Relaxed structures from a DFT study of interstitial Ar in Si3N4 (P31c)

They can include metastable forms and reference structures, such as a clean host or a free molecule. Learned potentials proposed many of the starting structures, and made any amorphous part.

A periodic cell (ArN48Si36, charge -1, net moment 1 μB), relaxed in HSE06:
85
Lattice="3.8763 -6.7139 5.6197 -7.7525 0 5.6197 -3.8763 -6.7139 -5.6197" pbc="T T T"
N -3.852 -6.722 -3.971
N -2.645 -8.895 -2.597
N -2.6 -4.616 -2.596
N -6.261 -6.643 -2.504
N -1.689 -11.135 -1.274
N -5.02 -9.382 -1.281
N -8.826 -6.518 -1.286
N -1.012 -6.456 -1.252
N -5.444 -4.329 -1.323
N -1.164 -2.569 -1.25
Si -3.543 -8.455 -1.178
N -3.787 -6.768 -1.202
Si -2.524 -5.608 -1.16
Si -5.353 -6.045 -0.982
Si -1.344 -10.013 0.003
Si -6.164 -9.625 -0.001
Si -7.97 -7.333 0.002
Si -0.216 -7.286 0.026
Si -5.173 -3.246 0.001
Si -2.269 -2.878 0.041
N -2.626 -8.867 0.222
N -6.318 -6.867 0.219
N -2.578 -4.57 0.215
Ar -7.722 -4.489 0.151
N -1.155 -10.825 1.528
N -5.56 -9.078 1.54
N -1.023 -7.051 1.548
Si -3.647 -5.059 1.518
Si 0.321 -11.736 1.649
Si -2.562 -7.862 1.64
N -8.758 -7.027 1.55
N -5.042 -4 1.581
N -1.668 -2.297 1.57
Si -10.295 -7.847 1.664
Si -5.505 -7.345 1.657
N -3.88 -6.774 1.675
Si -1.619 -0.557 1.714
N 0.001 -4.502 2.492
N -3.869 -11.207 2.576
N -7.731 -4.48 2.735
Si -2.284 -10.552 2.815
Si -5.22 -10.166 2.831
Si -0.227 -6.181 2.821
Si 1.572 -3.864 2.812
Si -1.371 -3.482 2.801
Si -4.043 -12.906 2.871
Si -7.958 -6.187 2.86
Si -6.15 -3.803 2.88
Si -9.092 -3.437 2.872
N -6.495 -11.333 3.032
N -2.673 -8.869 3.019
N -6.317 -6.709 3.04
N 1.424 -6.705 3.043
N -2.65 -4.648 2.966
N -6.557 -2.128 3.045
N -5.074 -9.254 4.32
Si -6.446 -12.335 4.448
Si -3.548 -8.395 4.438
N -1.019 -6.41 4.357
Si -2.562 -5.589 4.418
N -5.532 -4.425 4.381
N -3.87 -6.711 4.465
Si -5.496 -6.157 4.466
Si 2.239 -6.15 4.48
Si -7.429 -1.693 4.474
N -7.757 -8.964 5.323
N 0.049 -8.931 5.342
N -3.875 -2.293 5.323
Si -6.19 -9.592 5.619
Si -5.218 -3.308 5.649
Si -0.208 -7.255 5.651
N -6.597 -11.287 5.81
N -2.564 -8.752 5.807
N -2.657 -4.6 5.831
N -6.317 -6.771 5.856
N 1.432 -6.721 5.884
N -6.484 -2.124 5.851
N -5.548 -9.056 7.168
N -0.991 -7.016 7.192
N -5.027 -4.134 7.167
Si -2.524 -7.832 7.276
Si -5.489 -7.315 7.286
N -3.861 -6.73 7.282
Si -3.542 -5.033 7.259
N -3.887 -6.72 10.093

A periodic cell (ArN48Si36, charge -2), relaxed in HSE06:
85
Lattice="3.8763 -6.7139 5.6197 -7.7525 0 5.6197 -3.8763 -6.7139 -5.6197" pbc="T T T"
N -3.853 -6.728 -3.978
N -2.639 -8.88 -2.597
N -6.298 -6.672 -2.554
N -2.572 -4.63 -2.62
N -1.695 -11.134 -1.28
N -5.023 -9.393 -1.29
N -8.826 -6.525 -1.29
N -0.976 -6.466 -1.273
N -5.438 -4.31 -1.268
N -1.173 -2.564 -1.265
Si -3.556 -8.449 -1.182
N -3.743 -6.756 -1.19
Si -2.469 -5.609 -1.178
Si -5.108 -5.866 -0.547
Si -1.352 -10.029 0.012
Si -6.166 -9.637 -0.016
Si -7.935 -7.321 -0.017
Si -0.214 -7.297 0.02
Si -5.186 -3.173 0.022
Si -2.273 -2.882 0.036
Ar -7.723 -4.497 0.147
N -2.632 -8.888 0.22
N -2.519 -4.574 0.193
N -6.286 -6.884 0.256
Si -3.804 -5.134 1.311
N -1.152 -10.838 1.542
N -5.583 -9.122 1.547
N -1.02 -7.073 1.54
N -8.745 -7.025 1.536
N -1.658 -2.303 1.547
Si 0.323 -11.75 1.645
N -5.016 -3.856 1.627
Si -2.549 -7.908 1.658
Si -10.293 -7.84 1.657
Si -5.498 -7.407 1.698
Si -1.644 -0.555 1.725
N -3.871 -6.858 1.752
N -0.007 -4.495 2.482
N -3.876 -11.225 2.59
N -7.712 -4.473 2.723
Si -5.221 -10.195 2.836
Si -7.936 -6.183 2.84
Si -0.245 -6.171 2.809
Si 1.558 -3.852 2.812
Si -1.415 -3.501 2.778
Si -4.02 -12.94 2.858
Si -2.281 -10.62 2.851
N -2.672 -4.67 2.922
Si -6.14 -3.763 2.888
Si -9.08 -3.435 2.86
N -6.507 -11.343 3.032
N -2.655 -8.916 3.038
N -6.309 -6.717 3.049
N 1.412 -6.697 3.029
N -6.584 -2.1 3.047
N -5.083 -9.261 4.314
N -1.032 -6.407 4.343
Si -6.443 -12.347 4.443
Si -3.557 -8.394 4.423
Si -2.582 -5.577 4.37
N -5.543 -4.412 4.389
N -3.882 -6.712 4.471
Si 2.23 -6.15 4.467
Si -5.498 -6.145 4.467
Si -7.446 -1.685 4.48
N -7.764 -8.977 5.323
N 0.053 -8.904 5.327
N -3.872 -2.287 5.318
Si -6.196 -9.6 5.615
Si -0.209 -7.23 5.643
Si -5.218 -3.294 5.651
N -6.597 -11.293 5.802
N -2.596 -8.726 5.807
N -6.322 -6.772 5.85
N -2.678 -4.606 5.811
N -6.49 -2.12 5.848
N 1.434 -6.718 5.86
N -5.547 -9.054 7.159
N -1.025 -6.994 7.167
Si -3.549 -5.025 7.249
N -5.032 -4.118 7.17
Si -2.542 -7.808 7.272
Si -5.502 -7.31 7.28
N -3.883 -6.716 7.284
N -3.895 -6.715 10.09

A periodic cell (ArN48Si36), relaxed in DD-RSH-CAM:
85
Lattice="3.8763 -6.7139 5.6197 -7.7525 0 5.6197 -3.8763 -6.7139 -5.6197" pbc="T T T"
N -3.881 -6.72 -3.983
N -2.683 -8.869 -2.607
N -6.331 -6.685 -2.606
N -2.625 -4.623 -2.61
N -1.704 -11.124 -1.277
N -5.037 -9.352 -1.276
N -8.84 -6.515 -1.303
N -1.057 -6.453 -1.263
N -5.46 -4.409 -1.303
N -1.184 -2.592 -1.26
Si -3.563 -8.434 -1.175
N -3.869 -6.737 -1.176
Si -5.484 -6.156 -1.188
Si -2.571 -5.604 -1.174
Si -1.364 -10.005 0.005
Si -6.177 -9.615 0.006
Si -7.986 -7.317 -0.005
Si -0.243 -7.278 0.015
Si -5.192 -3.268 -0.006
Si -2.307 -2.886 0.016
N -2.637 -8.839 0.212
N -6.312 -6.819 0.172
N -2.692 -4.576 0.205
Ar -7.758 -4.483 0.16
N -1.182 -10.824 1.533
N -5.558 -9.047 1.533
N -8.777 -7.02 1.538
N -1.042 -7.025 1.541
N -5.057 -4.099 1.539
N -1.687 -2.321 1.541
Si 0.297 -11.731 1.63
Si -10.316 -7.842 1.638
Si -2.571 -7.848 1.633
Si -5.512 -7.313 1.63
N -3.886 -6.722 1.637
Si -3.575 -5.02 1.638
Si -1.636 -0.585 1.632
N -0.007 -4.487 2.503
N -3.883 -11.201 2.59
N -7.759 -4.485 2.709
Si -4.113 -12.898 2.825
Si -2.298 -10.553 2.826
Si -5.236 -10.151 2.824
Si -0.233 -6.168 2.812
Si 1.562 -3.842 2.812
Si -1.35 -3.45 2.812
Si -7.983 -6.182 2.853
Si -6.177 -3.833 2.855
Si -9.116 -3.442 2.855
N -6.499 -11.336 3.014
N -2.691 -8.866 3.014
N -6.33 -6.686 3.011
N 1.413 -6.691 3.012
N -2.626 -4.614 3.014
N -6.568 -2.149 3.01
N -5.099 -9.25 4.316
N -1.03 -6.41 4.344
Si -6.466 -12.334 4.432
Si -3.572 -8.397 4.433
N -3.878 -6.709 4.444
Si -5.508 -6.149 4.448
Si 2.23 -6.146 4.444
Si -2.562 -5.594 4.445
N -5.53 -4.414 4.36
Si -7.444 -1.706 4.447
N -7.784 -8.955 5.333
N 0.013 -8.943 5.333
N -3.877 -2.274 5.333
Si -6.22 -9.586 5.614
Si -0.23 -7.264 5.626
Si -5.223 -3.295 5.635
N -6.626 -11.284 5.792
N -2.584 -8.783 5.793
N -6.339 -6.768 5.825
N 1.416 -6.745 5.831
N -2.672 -4.587 5.831
N -6.493 -2.115 5.826
N -5.569 -9.052 7.159
N -1.032 -7.014 7.152
N -5.042 -4.113 7.161
Si -2.557 -7.84 7.25
Si -5.511 -7.308 7.257
N -3.881 -6.727 7.257
Si -3.565 -5.025 7.252
N -3.899 -6.728 10.064

A periodic cell (ArN48Si36, charge -1, net moment 1 μB), relaxed in DD-RSH-CAM:
85
Lattice="3.8763 -6.7139 5.6197 -7.7525 0 5.6197 -3.8763 -6.7139 -5.6197" pbc="T T T"
N -3.852 -6.723 -3.976
N -2.654 -8.896 -2.603
N -2.594 -4.623 -2.603
N -6.261 -6.639 -2.516
N -1.687 -11.132 -1.27
N -5.023 -9.38 -1.275
N -8.822 -6.515 -1.282
N -5.451 -4.327 -1.318
Si -3.544 -8.452 -1.18
N -3.788 -6.766 -1.206
N -1.008 -6.457 -1.25
Si -2.523 -5.611 -1.165
N -1.165 -2.573 -1.248
Si -5.356 -6.045 -0.987
Si -1.341 -10.01 0.008
Si -6.167 -9.623 0.005
Si -7.97 -7.333 0.008
Si -0.214 -7.287 0.028
Si -5.176 -3.246 0.005
Si -2.272 -2.879 0.043
N -2.618 -8.86 0.216
N -6.317 -6.872 0.215
N -2.59 -4.569 0.208
Ar -7.722 -4.49 0.164
N -1.157 -10.825 1.531
N -5.559 -9.078 1.545
N -1.02 -7.048 1.55
Si -3.646 -5.059 1.52
Si 0.319 -11.737 1.645
Si -2.56 -7.86 1.638
N -8.758 -7.027 1.554
N -5.042 -4.002 1.584
N -1.666 -2.303 1.571
Si -10.295 -7.846 1.661
Si -5.503 -7.345 1.653
N -3.878 -6.774 1.671
Si -1.617 -0.56 1.707
N 0.002 -4.501 2.506
N -3.869 -11.206 2.587
N -7.731 -4.48 2.733
Si -2.286 -10.552 2.82
Si -5.219 -10.167 2.834
Si -0.226 -6.179 2.825
Si 1.571 -3.862 2.817
Si -1.368 -3.482 2.807
Si -4.045 -12.902 2.873
Si -7.956 -6.183 2.863
Si -6.153 -3.804 2.881
Si -9.09 -3.44 2.875
N -6.49 -11.339 3.026
N -2.682 -8.87 3.013
N -6.313 -6.699 3.033
N 1.427 -6.696 3.036
N -2.641 -4.653 2.965
N -6.565 -2.13 3.038
N -5.073 -9.26 4.325
Si -6.445 -12.335 4.445
Si -3.549 -8.396 4.435
N -1.018 -6.414 4.36
Si -2.562 -5.592 4.418
N -5.532 -4.421 4.382
N -3.87 -6.712 4.46
Si -5.493 -6.154 4.462
Si 2.242 -6.149 4.476
Si -7.431 -1.693 4.47
N -7.755 -8.964 5.337
N -3.876 -2.291 5.338
N 0.047 -8.935 5.354
Si -6.191 -9.593 5.624
Si -0.208 -7.26 5.655
Si -5.217 -3.306 5.652
N -6.6 -11.287 5.806
N -2.563 -8.75 5.804
N -6.313 -6.778 5.848
N -2.666 -4.597 5.826
N -6.479 -2.117 5.844
N 1.435 -6.731 5.874
N -5.548 -9.057 7.172
N -0.991 -7.015 7.193
N -5.031 -4.132 7.169
Si -2.525 -7.831 7.273
Si -5.488 -7.314 7.282
N -3.861 -6.729 7.278
Si -3.545 -5.033 7.256
N -3.885 -6.721 10.088

A periodic cell (ArN48Si36, charge -2), relaxed in DD-RSH-CAM:
85
Lattice="3.8763 -6.7139 5.6197 -7.7525 0 5.6197 -3.8763 -6.7139 -5.6197" pbc="T T T"
N -3.854 -6.729 -3.982
N -2.65 -8.88 -2.603
N -6.311 -6.675 -2.587
N -2.564 -4.639 -2.626
N -1.691 -11.132 -1.277
N -5.023 -9.387 -1.282
N -8.82 -6.52 -1.287
N -0.973 -6.463 -1.27
N -5.447 -4.312 -1.259
N -1.171 -2.57 -1.264
Si -3.554 -8.444 -1.182
N -3.743 -6.753 -1.184
Si -2.468 -5.611 -1.18
Si -5.105 -5.864 -0.534
Si -1.348 -10.028 0.017
Si -6.168 -9.635 -0.009
Si -7.934 -7.318 -0.011
Si -0.212 -7.298 0.023
Si -5.191 -3.174 0.028
Si -2.275 -2.884 0.036
N -2.619 -8.879 0.214
N -2.535 -4.572 0.183
Ar -7.727 -4.498 0.156
N -6.285 -6.885 0.257
Si -3.806 -5.136 1.312
N -1.153 -10.84 1.546
N -1.019 -7.069 1.541
N -8.745 -7.023 1.541
N -1.656 -2.31 1.544
Si 0.322 -11.753 1.643
N -5.58 -9.12 1.552
N -5.025 -3.867 1.627
Si -2.548 -7.907 1.658
Si -10.294 -7.838 1.653
Si -5.496 -7.405 1.698
N -3.869 -6.86 1.747
Si -1.644 -0.561 1.71
N -0.006 -4.494 2.5
N -3.877 -11.225 2.6
N -7.714 -4.472 2.724
Si -5.219 -10.197 2.838
Si -7.934 -6.179 2.843
Si -0.243 -6.169 2.811
Si 1.557 -3.85 2.817
Si -1.409 -3.497 2.786
Si -4.026 -12.938 2.852
Si -2.284 -10.622 2.857
N -2.659 -4.67 2.927
Si -6.145 -3.764 2.888
Si -9.079 -3.438 2.86
N -6.499 -11.35 3.027
N -2.663 -8.919 3.034
N -6.305 -6.704 3.044
N 1.417 -6.685 3.02
N -6.594 -2.103 3.039
N -5.082 -9.267 4.318
N -1.031 -6.411 4.342
Si -6.441 -12.347 4.441
Si -3.558 -8.394 4.422
Si -2.579 -5.579 4.372
N -5.542 -4.407 4.39
N -3.881 -6.712 4.466
Si -5.494 -6.142 4.464
Si 2.233 -6.149 4.46
Si -7.446 -1.685 4.476
N -7.761 -8.976 5.339
N 0.048 -8.909 5.343
N -3.87 -2.283 5.336
Si -6.196 -9.601 5.62
Si -0.21 -7.235 5.642
Si -5.214 -3.291 5.654
N -6.602 -11.292 5.799
N -2.595 -8.726 5.804
N -6.318 -6.779 5.842
N 1.436 -6.734 5.843
N -2.688 -4.601 5.807
N -6.481 -2.112 5.841
N -5.547 -9.054 7.162
N -1.031 -6.992 7.162
Si -3.551 -5.025 7.248
N -5.034 -4.117 7.173
Si -2.546 -7.807 7.267
Si -5.502 -7.309 7.275
N -3.885 -6.714 7.279
N -3.893 -6.715 10.083
